Relaxed structures: LaAlO3

Biaxial strain was applied to LaAlO3 in the (10-10) plane. Positive strain is tensile. The atoms and the rest of the lattice relaxed, so that the only stress is the imposed one.

LaAlO3 (R-3c), +0.8% biaxial strain in the (10-10) plane, relaxed in PBEsol (SIESTA):
{"group": "C2/c", "cell": {"a": 9.222, "b": 5.405, "c": 5.365, "beta": 124.99}, "sites": [["Al", "4d", 0.25, 0.25, 0.5], ["La", "4e", 0, 0.2498, 0.75], ["O", "4e", 0, 0.2886, 0.25], ["O", "8f", 0.2305, 0.0123, 0.2182]]}

LaAlO3 (R-3c), +1.6% biaxial strain in the (10-10) plane, relaxed in PBEsol (SIESTA):
{"group": "C2/c", "cell": {"a": 9.185, "b": 5.447, "c": 5.391, "beta": 124.74}, "sites": [["Al", "4d", 0.25, 0.25, 0.5], ["La", "4e", 0, 0.25, 0.75], ["O", "4e", 0, 0.2918, 0.25], ["O", "8f", 0.2289, 0.0143, 0.2146]]}

LaAlO3 (R-3c), +2.4% biaxial strain in the (10-10) plane, relaxed in PBEsol (Quantum ESPRESSO):
{"group": "C2/c", "cell": {"a": 9.13, "b": 5.488, "c": 5.411, "beta": 124.53}, "sites": [["Al", "4d", 0.25, 0.25, 0.5], ["La", "4e", 0, 0.25, 0.75], ["O", "4e", 0, 0.2985, 0.25], ["O", "8f", 0.2254, 0.0156, 0.2097]]}

LaAlO3 (R-3c), +2.4% biaxial strain in the (10-10) plane, other dimensions held, relaxed in r2SCAN (VASP):
{"group": "C2/c", "cell": {"a": 9.291, "b": 5.493, "c": 5.439, "beta": 124.71}, "sites": [["Al", "4d", 0.25, 0.25, 0.5], ["La", "4e", 0, 0.25, 0.75], ["O", "4e", 0, 0.2917, 0.25], ["O", "8f", 0.229, 0.0164, 0.2125]]}

LaAlO3 (R-3c), +2.4% biaxial strain in the (10-10) plane, other dimensions held, relaxed in PBEsol (VASP):
{"group": "C2/c", "cell": {"a": 9.271, "b": 5.481, "c": 5.42, "beta": 124.76}, "sites": [["Al", "4d", 0.25, 0.25, 0.5], ["La", "4e", 0, 0.2494, 0.75], ["O", "4e", 0, 0.299, 0.25], ["O", "8f", 0.2251, 0.0165, 0.2085]]}
